Relaxed structures: SnSi7C8

In SnSi7C8, every Sn atom was replaced by Ge or Pb. Each began in the structure of SnSi7C8, and the atoms and the lattice relaxed within its symmetry.

SnSi7C8 (F-43m), relaxed in r2SCAN (VASP):
{"group": "F-43m", "cell": {"a": 8.891}, "sites": [["C", "16e", 0.1156, 0.1156, 0.3844], ["C", "16e", 0.125, 0.125, 0.875], ["Si", "4d", 0.25, 0.25, 0.75], ["Si", "24f", 0, 0, 0.252], ["Sn", "4c", 0.25, 0.25, 0.25]]}

SnSi7C8 (F-43m), relaxed in PBEsol (VASP):
{"group": "F-43m", "cell": {"a": 8.892}, "sites": [["C", "16e", 0.1156, 0.1156, 0.3844], ["C", "16e", 0.1249, 0.1249, 0.8751], ["Si", "4d", 0.25, 0.25, 0.75], ["Si", "24f", 0, 0, 0.2516], ["Sn", "4c", 0.25, 0.25, 0.25]]}

SnSi7C8 (F-43m), relaxed in vdW-DF2 (VASP):
{"group": "F-43m", "cell": {"a": 9.053}, "sites": [["C", "16e", 0.1153, 0.1153, 0.3847], ["C", "16e", 0.1251, 0.1251, 0.8749], ["Si", "4d", 0.25, 0.25, 0.75], ["Si", "24f", 0, 0, 0.2524], ["Sn", "4c", 0.25, 0.25, 0.25]]}

GeSi7C8 (F-43m), relaxed in PBEsol (VASP):
{"group": "F-43m", "cell": {"a": 8.77}, "sites": [["C", "16e", 0.1217, 0.1217, 0.3783], ["C", "16e", 0.1249, 0.1249, 0.8751], ["Ge", "4c", 0.25, 0.25, 0.25], ["Si", "4d", 0.25, 0.25, 0.75], ["Si", "24f", 0, 0, 0.2504]]}

GeSi7C8 (F-43m), relaxed in LDA (GPAW):
{"group": "F-43m", "cell": {"a": 8.728}, "sites": [["C", "16e", 0.1215, 0.1215, 0.3785], ["C", "16e", 0.1249, 0.1249, 0.8751], ["Ge", "4c", 0.25, 0.25, 0.25], ["Si", "4d", 0.25, 0.25, 0.75], ["Si", "24f", 0, 0, 0.2503]]}

GeSi7C8 (F-43m), relaxed in vdW-DF2 (VASP):
{"group": "F-43m", "cell": {"a": 8.919}, "sites": [["C", "16e", 0.1209, 0.1209, 0.3791], ["C", "16e", 0.125, 0.125, 0.875], ["Ge", "4c", 0.25, 0.25, 0.25], ["Si", "4d", 0.25, 0.25, 0.75], ["Si", "24f", 0, 0, 0.2506]]}

PbSi7C8 (F-43m), relaxed in PBEsol (VASP):
{"group": "F-43m", "cell": {"a": 8.942}, "sites": [["C", "16e", 0.1128, 0.1128, 0.3872], ["C", "16e", 0.125, 0.125, 0.875], ["Pb", "4c", 0.25, 0.25, 0.25], ["Si", "4d", 0.25, 0.25, 0.75], ["Si", "24f", 0, 0, 0.2518]]}

PbSi7C8 (F-43m), relaxed in LDA (GPAW):
{"group": "F-43m", "cell": {"a": 8.891}, "sites": [["C", "16e", 0.1131, 0.1131, 0.3869], ["C", "16e", 0.125, 0.125, 0.875], ["Pb", "4c", 0.25, 0.25, 0.25], ["Si", "4d", 0.25, 0.25, 0.75], ["Si", "24f", 0, 0, 0.2518]]}

PbSi7C8 (F-43m), relaxed in vdW-DF2 (VASP):
{"group": "F-43m", "cell": {"a": 9.117}, "sites": [["C", "16e", 0.1121, 0.1121, 0.3879], ["C", "16e", 0.1252, 0.1252, 0.8748], ["Pb", "4c", 0.25, 0.25, 0.25], ["Si", "4d", 0.25, 0.25, 0.75], ["Si", "24f", 0, 0, 0.2529]]}

GeSi7C8 (F-43m), held on the lattice of SnSi7C8, relaxed in r2SCAN (VASP):
{"group": "F-43m", "cell": {"a": 8.891}, "sites": [["C", "16e", 0.1216, 0.1216, 0.3784], ["C", "16e", 0.125, 0.125, 0.875], ["Ge", "4c", 0.25, 0.25, 0.25], ["Si", "4d", 0.25, 0.25, 0.75], ["Si", "24f", 0, 0, 0.2505]]}

GeSi7C8 (F-43m), held on the lattice of SnSi7C8, relaxed in PBEsol (VASP):
{"group": "F-43m", "cell": {"a": 8.892}, "sites": [["C", "16e", 0.1217, 0.1217, 0.3783], ["C", "16e", 0.125, 0.125, 0.875], ["Ge", "4c", 0.25, 0.25, 0.25], ["Si", "4d", 0.25, 0.25, 0.75], ["Si", "24f", 0, 0, 0.2505]]}

GeSi7C8 (F-43m), held on the lattice of SnSi7C8, relaxed in LDA (GPAW):
{"group": "F-43m", "cell": {"a": 8.841}, "sites": [["C", "16e", 0.1216, 0.1216, 0.3784], ["C", "16e", 0.125, 0.125, 0.875], ["Ge", "4c", 0.25, 0.25, 0.25], ["Si", "4d", 0.25, 0.25, 0.75], ["Si", "24f", 0, 0, 0.2504]]}

GeSi7C8 (F-43m), held on the lattice of SnSi7C8, relaxed in vdW-DF2 (VASP):
{"group": "F-43m", "cell": {"a": 9.053}, "sites": [["C", "16e", 0.1208, 0.1208, 0.3792], ["C", "16e", 0.125, 0.125, 0.875], ["Ge", "4c", 0.25, 0.25, 0.25], ["Si", "4d", 0.25, 0.25, 0.75], ["Si", "24f", 0, 0, 0.2507]]}
